Monoclinic RhCo6Ni from first principles

RhCo6Ni was derived from RuCo6Ni (Pm; itself made from Co by substitution) by replacing Ru by Rh.

We optimised the atoms and lattice with plane-wave PBEsol in VASP, keeping the symmetry. For comparison we relaxed it with the machine-learned potential PET-OMat-S.

Computing times, on virtual CPUs of a shared server
Method | k-points | One run
PBEsol (VASP) | 8×14×5 | 2.4 min on 12 CPUs
TPSS (VASP) | 8×14×5 | 35 min on 16 CPUs
PET-OMat-S | n/a | under 1 s on 1 CPU
One run is the wall time to compute the 8-atom cell from scratch, at fixed geometry with those k-points, plus any analysis of its bands, orbitals and charges, which differs between methods.

The density of states is a broadened average over interpolated bands, and can be 20% or more from the value at the Fermi level itself. The spins were started parallel, and another order may lie lower.

The crystal is monoclinic (Pm). Its primitive cell in extended XYZ format, in Å:
8
Lattice="-0.7619 0 -4.2324 0 2.5031 0 8.2309 0 0.0191" pbc="T T T"
Co 7.463 0 -4.206
Co 5.645 1.252 -3.143
Co 3.753 0 -2.111
Co 7.847 1.252 -2.092
Co 6.044 0 -1.072
Co 1.417 0 -3.152
Ni 1.83 1.252 -1.073
Rh 3.347 1.252 -4.22

Property | PBEsol | PET-OMat-S
Formation energy (eV/atom) | 0.049 | 0.036
Spin moment per atom (μB) | 1.38 | n/a
Volume per atom (Å³) | 10.90 | 11.34
Bulk modulus (GPa) | n/a | 153
Density of states at E_F (states/eV per atom) | 1.19 | n/a

It has no band gap in PBEsol, and the states at the Fermi level are mainly Co d.

At 0 K, PET-OMat-S finds no imaginary vibration in a supercell of 64 atoms. In PBEsol it is unstable against its elements.